Relaxed structures: TlInTe2

In TlInTe2, every In atom was replaced by Al, Ga or Y. Each began in the structure of TlInTe2, and the atoms and the lattice relaxed within its symmetry.

TlInTe2 (I4/mcm), relaxed in rSCAN (GPAW):
{"group": "I4/mcm", "cell": {"a": 8.659, "c": 7.262}, "sites": [["In", "4b", 0, 0.5, 0.25], ["Te", "8h", 0.1769, 0.3231, 0], ["Tl", "4a", 0, 0, 0.25]]}

TlAlTe2 (I4/mcm), relaxed in PBEsol (VASP):
{"group": "I4/mcm", "cell": {"a": 8.399, "c": 6.762}, "sites": [["Al", "4b", 0, 0.5, 0.25], ["Te", "8h", 0.172, 0.328, 0.5], ["Tl", "4a", 0, 0, 0.25]]}

TlAlTe2 (I4/mcm), relaxed in LDA (GPAW):
{"group": "I4/mcm", "cell": {"a": 8.264, "c": 6.678}, "sites": [["Al", "4b", 0, 0.5, 0.25], ["Te", "8h", 0.1736, 0.3264, 0.5], ["Tl", "4a", 0, 0, 0.25]]}

TlGaTe2 (I4/mcm), relaxed in r2SCAN (VASP):
{"group": "I4/mcm", "cell": {"a": 8.59, "c": 6.886}, "sites": [["Ga", "4b", 0, 0.5, 0.25], ["Te", "8h", 0.1665, 0.3335, 0.5], ["Tl", "4a", 0, 0, 0.25]]}

TlGaTe2 (I4/mcm), relaxed in LDA (GPAW):
{"group": "I4/mcm", "cell": {"a": 8.22, "c": 6.673}, "sites": [["Ga", "4b", 0, 0.5, 0.25], ["Te", "8h", 0.175, 0.325, 0.5], ["Tl", "4a", 0, 0, 0.25]]}

TlYTe2 (I4/mcm), unstable to distortion according to a learned potential, relaxed in r2SCAN (VASP):
{"group": "I4/mcm", "cell": {"a": 8.565, "c": 7.877}, "sites": [["Te", "8h", 0.1846, 0.3154, 0], ["Tl", "4a", 0, 0, 0.25], ["Y", "4b", 0, 0.5, 0.25]]}

TlYTe2 (I4/mcm), unstable to distortion according to a learned potential, relaxed in LDA (GPAW):
{"group": "I4/mcm", "cell": {"a": 7.955, "c": 7.694}, "sites": [["Te", "8h", 0.1997, 0.3003, 0], ["Tl", "4a", 0, 0, 0.25], ["Y", "4b", 0, 0.5, 0.25]]}

TlYTe2 (I4/mcm), unstable to distortion according to a learned potential, relaxed in rSCAN (GPAW):
{"group": "I4/mcm", "cell": {"a": 8.56, "c": 7.865}, "sites": [["Te", "8h", 0.1844, 0.3156, 0], ["Tl", "4a", 0, 0, 0.25], ["Y", "4b", 0, 0.5, 0.25]]}

TlGaTe2 (I4/mcm), held on the lattice of TlInTe2, relaxed in r2SCAN (VASP):
{"group": "I4/mcm", "cell": {"a": 8.66, "c": 7.281}, "sites": [["Ga", "4b", 0, 0.5, 0.25], ["Te", "8h", 0.1618, 0.3382, 0], ["Tl", "4a", 0, 0, 0.25]]}

TlGaTe2 (I4/mcm), held on the lattice of TlInTe2, relaxed in PBEsol (VASP):
{"group": "I4/mcm", "cell": {"a": 8.41, "c": 7.133}, "sites": [["Ga", "4b", 0, 0.5, 0.25], ["Te", "8h", 0.1686, 0.3314, 0], ["Tl", "4a", 0, 0, 0.25]]}

TlGaTe2 (I4/mcm), held on the lattice of TlInTe2, relaxed in LDA (GPAW):
{"group": "I4/mcm", "cell": {"a": 8.265, "c": 7.02}, "sites": [["Ga", "4b", 0, 0.5, 0.25], ["Te", "8h", 0.1706, 0.3294, 0], ["Tl", "4a", 0, 0, 0.25]]}
